Monoclinic HfReSe3Te from first principles

HfReSe3Te was built from HfTaSe3Te (Pm; itself made from HfSe2 by substitution) by replacing Ta by Re.

Structure relaxed by r2SCAN+rVV10 in our DFT code. Also run on that structure: the hybrid HSE06 (our DFT code) and MS-B86bl (VASP). Relaxed separately: rVV10 (our DFT code).

Computing times, on virtual CPUs of a shared AMD EPYC server
Method | k-points | One run
r2SCAN+rVV10 (our DFT code) | 5×8×3 | 2.2 min on 2 CPUs
r2SCAN+rVV10 (VASP) | 5×8×3 | not given
rVV10 (our DFT code) | 5×8×3 | 2.6 min on 1 CPU
r2SCAN (our DFT code) | 5×8×3 | 2.2 min on 1 CPU
MS-B86bl (VASP) | 5×8×3 | not given
HSE03 (our DFT code) | 3×5×1 | 91 s on 2 CPUs
HSE06 (our DFT code) | 5×8×3 | 3.7 min on 8 CPUs
One run is the wall time to compute the 12-atom cell from scratch, at fixed geometry with those k-points, plus any analysis of its bands, orbitals and charges, which differs between methods.

A machine-learned potential finds that this structure, once disturbed, distorts and gains at least 69 meV per atom. HSE06 tends to make a metal's bands too wide and its moments too large, so a GGA is often nearer to measurement. MS-B86bl is a meta-GGA “made simple”, meant for molecules on metals. The density of states is a broadened average over interpolated bands, and can be 20% or more from the value at the Fermi level itself.

The crystal is monoclinic (Pm). Its primitive cell in extended XYZ format, in Å:
12
Lattice="6.1539 0 0.0254 0 3.5276 0 0.0601 0 12.8573" pbc="T T T"
Se 0.93 1.764 4.558
Se 1.986 0 1.724
Se 0.986 1.764 11.409
Se 4.246 0 4.777
Se 5.186 1.764 1.704
Se 4.217 0 11.332
Te 2.056 0 8.279
Te 5.199 1.764 7.975
Hf 3.067 1.764 0.1
Hf 2.933 1.764 6.184
Re 6.105 0 0.145
Re 0.31 0 6.253

Method | Formation energy (eV/atom) | Volume per atom (Å³) | Density of states within 0.4 eV of E_F (states/eV per atom)
r2SCAN+rVV10 | −0.651 | 23.26 | 0.54
HSE06 | n/a | n/a | 0.38
rVV10 | −0.492 | 24.06 | 0.65
MS-B86bl | n/a | n/a | 0.59

It has no band gap in r2SCAN+rVV10, and the states at the Fermi level are mainly Re d and Se p. It has none in HSE06 either.